Mn21C6As2 (Fm-3m)

The starting structure is that of Ni21B6Sb2 (Fm-3m), with Ni replaced by Mn, B replaced by C, and Sb replaced by As.

Method
VASP relaxed the atoms and the lattice in PBE, with PBE PAW potentials (C, Mn_pv, As), a 520 eV cutoff, Gaussian smearing of 0.1 eV and 5×5×5 k-points along the computed cell's own vectors. The spins are collinear and spin–orbit coupling is left out, so no moment has an orbital part. An atom's moment is the part within a sphere round it, so the atoms' moments needn't add up to the cell's. In a test, such moments on V to Ni lay typically 0.2 to 0.4 μB from measured ordered moments.

Computing times, on virtual CPUs of a shared Intel Xeon server
Method | k-points | Work | Runs | Total CPU time
PBE (VASP) | 5×5×5 | 1 cell of 29 atoms, relaxed | 2 | 4.5 h
A total includes any relaxation, mostly from another method's geometry, and further runs for band edges, spin states, other properties or references, whose cells and meshes can differ.

The PBE formation energy is against the pure elements, each relaxed by the same method, and has no fitted corrections. In a test on known compounds, such values lay typically 0.05 eV per atom from measured enthalpies, and over 0.18 in one case of ten. It doesn't show whether the crystal is stable against other compounds.

Structure
The crystal is cubic (Fm-3m). Its 29-atom cell in fractional coordinates:
a, b, c = 7.393, 7.393, 7.393 Å; α, β, γ = 60°, 60°, 60°
C 0.7235 0.7235 0.2765
C 0.7235 0.2765 0.7235
C 0.2765 0.7235 0.2765
C 0.7235 0.2765 0.2765
C 0.2765 0.7235 0.7235
C 0.2765 0.2765 0.7235
Mn 0 0 0.6695
Mn 0.6171 0.6171 0.1487
Mn 0.3829 0.8513 0.3829
Mn 0.6695 0.3305 0
Mn 0 0.3305 0.6695
Mn 0.6695 0 0
Mn 0 0 0.3305
Mn 0 0.3305 0
Mn 0.3305 0 0.6695
Mn 0.6695 0 0.3305
Mn 0.3305 0 0
Mn 0 0.6695 0
Mn 0.3829 0.3829 0.8513
Mn 0 0.6695 0.3305
Mn 0.3305 0.6695 0
Mn 0 0 0
Mn 0.6171 0.1487 0.6171
Mn 0.1487 0.6171 0.6171
Mn 0.3829 0.3829 0.3829
Mn 0.8513 0.3829 0.3829
Mn 0.6171 0.6171 0.6171
As 0.25 0.25 0.25
As 0.75 0.75 0.75

Spin moments in μB, in the same order of atoms:
PBE: −0.08 −0.08 −0.08 −0.08 −0.08 −0.08 0.90 1.26 1.26 0.90 0.90 0.90 0.90 0.90 0.90 0.90 0.90 0.90 1.26 0.90 0.90 −1.39 1.26 1.26 1.26 1.26 1.26 −0.05 −0.05

Results
Net spin moment of the 29-atom cell: PBE gives 19.00 μB
Formation energy: PBE gives −0.055 eV/atom
Volume: PBE gives 9.85 Å³ per atom

In PBE the state given has antiparallel spins that don't cancel, and no gap or one of under 0.1 eV. Its spins started with sizes of 4 μB on Mn. The crystal was relaxed from a start with parallel spins. No other order was tried, so the true one is left open. The relaxation kept the symmetry of the atoms and their starting spins. Any distortions of under 0.02 Å were then averaged out.